Computed properties of Hf3Ti5In2 (C2)

Hf3Ti5In2 was derived from Ti4In (Immm) by replacing 37.5% of the Ti by Hf in an ordered pattern.

How was it computed?
Structure relaxed by r2SCAN in a DFT program. Relaxed separately: PBEsol and the machine-learned potential PET-OMAD-S.

Computing times, on virtual CPUs of a shared AMD EPYC server
Method | k-points | One run
r2SCAN | 6×6×6 | 3.7 min on 1 CPU
PBEsol | 6×6×6 | 2.2 min on 1 CPU
PET-OMAD-S | n/a | under 1 s on 1 CPU
One run is the wall time to compute the 10-atom cell from scratch, at fixed geometry with those k-points, plus any analysis of its bands, orbitals and charges, which differs between methods.

The density of states is a broadened average over interpolated bands, and can be 20% or more from the value at the Fermi level itself.

Where are the atoms?
The crystal is monoclinic, C2 (No. 5), with a = 5.151 Å, b = 15.278 Å, c = 5.150 Å, β = 104.5°. Its sites are Hf 2b (0, 0.7089, 1/2), 2a (0, 0.3950, 0), 2b (0, 0.1024, 1/2); Ti 2a (0, 0.2058, 0), 2a (0, 0.7926, 0), 2b (0, 0.2951, 1/2), 2b (0, 0.8975, 1/2), 2a (0, 0.6043, 0); In 2a (0, 0.9997, 0), 2b (0, 0.4987, 1/2).

What does the calculation predict?
Property | r2SCAN | PBEsol | PET-OMAD-S
Formation energy (eV/atom) | −0.089 | −0.075 | −0.086
Volume per atom (Å³) | 19.62 | 19.05 | 19.06
Bulk modulus (GPa) | n/a | 112 | 101
Density of states within 0.4 eV of E_F (states/eV per atom) | 1.07 | 1.22 | n/a
Shear modulus (GPa) | n/a | 41 | 20
Debye temperature from elasticity (K) | n/a | 270 | 192

It has no band gap in r2SCAN, and the states at the Fermi level are mainly Ti d and Hf d.

What is known of its stability?
At 0 K, r2SCAN finds no imaginary vibration at the zone centre. Its r2SCAN energy of mixing from Ti4In and Hf4In in the Immm structure is +21 meV/atom.